Computed properties of Ga7N4As3 (R3m)

Ga7N4As3 was built from In7P4As3 (R3m; itself made from InP by substitution) by replacing In by Ga, then replacing P by N.

The geometry is from PBE (VASP, 520 eV cutoff) under symmetry constraints. Values from the machine-learned potential PET-OMAD-S follow a separate relaxation.

Computing times, on virtual CPUs of a shared server
Method | k-points | One run
PBE (VASP) | 10×10×10 | 4.5 min on 16 CPUs
r2SCAN (VASP) | 10×10×10 | 25 min on 16 CPUs
PET-OMAD-S | n/a | under 1 s on 1 CPU
One run is the wall time to compute the 14-atom cell from scratch, at fixed geometry with those k-points, plus any analysis of its bands, orbitals and charges, which differs between methods.

The density of states is a broadened average over interpolated bands, and can be 20% or more from the value at the Fermi level itself.

The crystal is trigonal (R3m). Its primitive cell in POSCAR format:
Ga7N4As3
1.0
-3.5594 0 0
1.7797 -3.0826 0
1.7797 1.0275 21.0445
N As Ga
4 3 7
Direct
0.9264 0.9632 0.8896
0.0644 0.5322 0.5966
0.6507 0.8254 0.4761
0.7886 0.3943 0.1828
0.4967 0.2484 0.7451
0.221 0.1105 0.3314
0.3588 0.6794 0.0382
0.9887 0.9943 0.983
0.5759 0.288 0.8639
0.1265 0.5632 0.6897
0.7133 0.8566 0.5699
0.3001 0.1501 0.4502
0.8509 0.4254 0.2763
0.4382 0.7191 0.1572

Property | Method and value
Formation energy (eV/atom) | PBE gives −0.071, PET-OMAD-S gives −0.150
Volume per atom (Å³) | PBE gives 16.49, PET-OMAD-S gives 15.72
Bulk modulus (GPa) | PET-OMAD-S gives 102
Density of states within 0.4 eV of E_F (states/eV per atom) | PBE gives 0.13

It has no band gap in PBE. Local-orbital LDA in the program SIESTA disagrees on the formation energy, giving −0.338 eV/atom.

At 0 K, PET-OMAD-S finds no imaginary vibration in a supercell of 56 atoms.